Crystal record: Hg4ZnS5 (I-4m2)

This crystal was built from Hg4ZnTe5 (I-4m2; itself made from MgHg4Te5 by substitution) by replacing Te by S.

How was it computed?
Structure relaxed by PBE in the program VASP. Relaxed separately: the machine-learned potential PET-MAD-S 1.6.

Computing times, on virtual CPUs of a shared server
Method | k-points | One run
PBE (VASP) | 6×6×6 | 3.6 min on 1 CPU
PET-MAD-S 1.6 | n/a | under 1 s on 1 CPU
One run is the wall time to compute the 10-atom cell from scratch, at fixed geometry with those k-points, plus any analysis of its bands, orbitals and charges, which differs between methods.

The formation energy's elemental references include the S8 molecule.

Where are the atoms?
{"space_group": "I-4m2 (No. 119)", "abc_angstrom": [4.143, 4.143, 29.731], "angles": [90, 90, 90], "sites": [["Zn", "2b", 0, 0, 0.5], ["S", "2c", 0, 0.5, 0.25], ["S", "4f", 0.5, 0, 0.1457], ["S", "4f", 0, 0.5, 0.0411], ["Hg", "4e", 0, 0, 0.0935], ["Hg", "4e", 0, 0, 0.3022]]}

Zn has 4 S at 2.40 Å; Hg has 4 S at 2.59 Å.

What is known of its stability?
At 0 K, PET-MAD-S 1.6 finds no imaginary vibration in a supercell of 40 atoms.

What does the calculation predict?
Property | Method and value
Formation energy (eV/atom) | PBE gives −0.245, PET-MAD-S 1.6 gives −0.375
Volume per atom (Å³) | PBE gives 25.51, PET-MAD-S 1.6 gives 24.67
Bulk modulus (GPa) | PET-MAD-S 1.6 gives 58

It has no band gap in PBE.